Relaxed structures: Mn3Co2Pt2Ni5

In Mn3Co2Pt2Ni5, one Pt atom in 4 (next to 4 Co, 4 Mn, 2 Ni and 2 Pt) was replaced by Ag or Au. All runs used one cell of 24 atoms, in which the atoms and the lattice relaxed.

Mn3Co2Pt2Ni5 (Pm), spin-polarized, relaxed in PBEsol:
{"group": "Pm", "cell": {"a": 5.107, "b": 3.56, "c": 8.037, "beta": 108.13}, "sites": [["Co", "1b", 0.512, 0.5, 0.51], ["Co", "1b", 0.827, 0.5, 0.1611], ["Mn", "1a", 0.3403, 0, 0.6727], ["Mn", "1a", 0.6714, 0, 0.3402], ["Mn", "1a", 0.9859, 0, 0.99], ["Ni", "1a", 0.5055, 0, 0.9918], ["Ni", "1a", 0.8336, 0, 0.6678], ["Ni", "1b", 0.1643, 0.5, 0.8265], ["Ni", "1b", 0.6678, 0.5, 0.8313], ["Ni", "1b", 0.9932, 0.5, 0.5083], ["Pt", "1a", 0.1613, 0, 0.3422], ["Pt", "1b", 0.3376, 0.5, 0.1582]]}

Ag substituting for Pt (next to 4 Co, 4 Mn, 2 Ni and 2 Pt) in Mn3Co2Pt2Ni5 (Pm), 1 in 4, spin-polarized, relaxed in PBEsol:
24
Lattice="-5.1385 -3.5448 0.0164 -5.1385 3.5448 0.0164 2.5938 0 -7.6973" pbc="T T T"
Ni -5.07 0 -7.599
Mn -2.591 0 -7.605
Ni 0.087 0 -7.641
Mn 2.55 0 -7.59
Ni -3.822 -1.766 -6.377
Ni -1.262 -1.776 -6.353
Ni -3.822 1.766 -6.377
Ni -1.262 1.776 -6.353
Mn -5.105 0 -5.153
Mn 0.035 0 -5.211
Ni -7.705 0 -5.101
Ni -2.546 0 -5.132
Co -3.796 -1.76 -3.919
Ni -1.331 -1.781 -3.916
Co -3.796 1.76 -3.919
Ni -1.331 1.781 -3.916
Mn -7.669 0 -2.581
Pt -5.177 0 -2.618
Mn -2.586 0 -2.618
Ag -0.047 0 -2.631
Co -6.436 -1.75 -1.196
Pt -3.807 -1.775 -1.2
Co -6.436 1.75 -1.196
Pt -3.807 1.775 -1.2

Au substituting for Pt (next to 4 Co, 4 Mn, 2 Ni and 2 Pt) in Mn3Co2Pt2Ni5 (Pm), 1 in 4, spin-polarized, relaxed in PBEsol:
24
Lattice="-5.1353 -3.5589 0.0133 -5.1353 3.5589 0.0133 2.5875 0 -7.6918" pbc="T T T"
Ni -5.07 0 -7.6
Mn -2.592 0 -7.601
Ni 0.078 0 -7.633
Mn 2.545 0 -7.586
Ni -3.824 -1.774 -6.377
Ni -3.824 1.774 -6.377
Ni -1.264 -1.782 -6.35
Ni -1.264 1.782 -6.35
Mn -5.106 0 -5.155
Mn 0.032 0 -5.209
Ni -7.697 0 -5.105
Ni -2.554 0 -5.133
Co -3.796 -1.768 -3.922
Ni -1.335 -1.789 -3.914
Co -3.796 1.768 -3.922
Ni -1.335 1.789 -3.914
Mn -7.67 0 -2.585
Pt -5.176 0 -2.618
Mn -2.588 0 -2.62
Au -0.051 0 -2.634
Co -6.432 -1.759 -1.198
Pt -3.801 -1.776 -1.197
Co -6.432 1.759 -1.198
Pt -3.801 1.776 -1.197
